Relaxed structures: Sb4Te3Se3

One point defect at a time was put into Sb4Te3Se3: Sb vacancy (site 3 of 4); Se vacancy (site 3 of 3). The perfect cell has 30 atoms. Its lattice was held, and the atoms relaxed.

Sb4Te3Se3 (P1), relaxed in LDA (VASP):
30
Lattice="-0.1189 -4.2463 7.0498 -9.9272 0.0004 -0.0024 2.6942 -7.8695 -7.0498" pbc="T T T"
Sb 0.44 -8.347 -4.983
Te -4.073 -7.193 -4.188
Te -8.117 -5.948 -3.546
Se -1.181 -8.696 -2.781
Se -2.04 -4.658 -2.782
Sb -6.07 -7.618 -2.001
Sb -6.929 -3.579 -2.001
Sb 0.559 -10.436 -1.403
Sb -0.3 -6.398 -1.403
Sb -1.158 -2.359 -1.403
Se -4.273 -9.349 -0.718
Se -5.131 -5.31 -0.718
Se -5.99 -1.272 -0.718
Se 1.688 -8.084 0.006
Se 0.83 -4.045 0.006
Se -0.029 -0.006 0.006
Te -1.624 -10.901 0.634
Te -2.483 -6.863 0.634
Te -3.341 -2.824 0.634
Sb -6.084 -9.737 1.344
Sb -6.943 -5.698 1.344
Sb -7.801 -1.659 1.344
Sb -0.538 -8.555 2.067
Sb -1.396 -4.516 2.067
Te -5.05 -7.401 2.862
Te -5.909 -3.363 2.862
Te -9.095 -6.155 3.504
Te -9.953 -2.117 3.504
Se -3.017 -4.865 4.268
Sb -7.906 -3.787 5.048

A neutral Sb vacancy (site 3 of 4) in Sb4Te3Se3 (P1), 30-atom cell, relaxed in LDA (VASP):
29
Lattice="-0.1189 -4.2463 7.0498 -9.9272 0.0004 -0.0024 2.6942 -7.8695 -7.0498" pbc="T T T"
Sb 0.415 -8.381 -4.998
Te -4.088 -7.204 -4.198
Te -8.136 -5.945 -3.532
Se -1.22 -8.668 -2.801
Se -2.076 -4.675 -2.801
Sb -6.785 -3.66 -1.975
Sb -6.084 -7.502 -1.888
Sb -1.008 -2.363 -1.453
Sb 0.588 -10.397 -1.38
Sb -0.323 -6.395 -1.419
Se -4.281 -9.306 -0.671
Se -5.948 -1.298 -0.721
Se -5.274 -5.355 -0.569
Se 0.793 -4.013 -0.056
Se 1.649 -8.144 -0.034
Te -1.646 -10.895 0.608
Te -3.319 -2.839 0.602
Te -2.547 -6.857 0.653
Sb -6.036 -9.628 1.394
Sb -7.739 -1.741 1.378
Sb -0.603 -8.553 2.109
Sb -1.392 -4.525 2.14
Te -5.098 -7.304 2.828
Te -5.913 -3.443 2.825
Te -9.019 -6.151 3.422
Te -9.954 -2.109 3.499
Se -3.035 -4.875 4.234
Sb -7.829 -3.803 4.973
Se -0.179 -4.256 7.028

A neutral Se vacancy (site 3 of 3) in Sb4Te3Se3 (P1), 30-atom cell, relaxed in LDA (VASP):
29
Lattice="-0.1189 -4.2463 7.0498 -9.9272 0.0004 -0.0024 2.6942 -7.8695 -7.0498" pbc="T T T"
Sb 0.379 -8.392 -5.009
Te -4.004 -7.187 -4.185
Te -8.074 -5.956 -3.616
Se -1.105 -8.772 -2.775
Se -2.043 -4.573 -2.755
Sb -6.085 -7.603 -2.036
Sb -6.915 -3.58 -2.044
Sb 0.589 -10.487 -1.39
Sb -0.182 -6.351 -1.374
Sb -1.304 -2.361 -1.403
Se -4.199 -9.332 -0.778
Se -5.161 -5.34 -0.743
Se -5.956 -1.253 -0.732
Se 1.684 -8.101 -0.031
Se 0.807 -4.042 -0.006
Te -2.423 -6.844 0.593
Te -1.626 -10.844 0.668
Te -3.455 -2.871 0.672
Sb -5.983 -9.856 1.197
Sb -7.699 -1.622 1.325
Sb -6.983 -5.689 1.371
Sb -0.478 -8.476 2.081
Sb -1.396 -4.504 2.071
Te -5.073 -7.413 2.815
Te -5.966 -3.393 2.869
Te -9.939 -2.142 3.515
Te -9.114 -6.097 3.561
Se -3.096 -4.88 4.245
Sb -8.081 -3.771 5.377
